Relaxed structures: PtNiGeSi

Biaxial strain was applied to PtNiGeSi in the (100) plane. Positive strain is tensile. The atoms and the rest of the lattice relaxed, so that the only stress is the imposed one.

PtNiGeSi (Pmn21), relaxed in PBEsol (VASP):
{"group": "Pmn2_1", "cell": {"a": 3.528, "b": 5.449, "c": 5.876}, "sites": [["Ge", "2a", 0, 0.4257, 0.0909], ["Ni", "2a", 0, 0.7599, 0.8095], ["Pt", "2a", 0, 0.2429, 0.6869], ["Si", "2a", 0, 0.9339, 0.4128]]}

PtNiGeSi (Pmn21), +0.75% biaxial strain in the (100) plane, relaxed in PBEsol (VASP):
{"group": "Pmn2_1", "cell": {"a": 3.497, "b": 5.489, "c": 5.92}, "sites": [["Ge", "2a", 0, 0.4265, 0.0888], ["Ni", "2a", 0, 0.7599, 0.8092], ["Pt", "2a", 0, 0.2419, 0.6872], ["Si", "2a", 0, 0.9346, 0.4148]]}

PtNiGeSi (Pmn21), +1.5% biaxial strain in the (100) plane, relaxed in PBEsol (VASP):
{"group": "Pmn2_1", "cell": {"a": 3.466, "b": 5.53, "c": 5.964}, "sites": [["Ge", "2a", 0, 0.4272, 0.0868], ["Ni", "2a", 0, 0.7599, 0.8088], ["Pt", "2a", 0, 0.2408, 0.6876], ["Si", "2a", 0, 0.9352, 0.4167]]}

PtNiGeSi (Pmn21), +2.25% biaxial strain in the (100) plane, relaxed in PBEsol (VASP):
{"group": "Pmn2_1", "cell": {"a": 3.428, "b": 5.571, "c": 6.008}, "sites": [["Ge", "2a", 0, 0.4278, 0.0846], ["Ni", "2a", 0, 0.7601, 0.8085], ["Pt", "2a", 0, 0.2397, 0.6881], ["Si", "2a", 0, 0.9358, 0.4189]]}

PtNiGeSi (Pmn21), +2.25% biaxial strain in the (100) plane, other dimensions held, relaxed in PBEsol (VASP):
{"group": "Pmn2_1", "cell": {"a": 3.528, "b": 5.571, "c": 6.008}, "sites": [["Ge", "2a", 0, 0.4304, 0.0879], ["Ni", "2a", 0, 0.7577, 0.8078], ["Pt", "2a", 0, 0.2378, 0.6896], ["Si", "2a", 0, 0.9371, 0.4147]]}
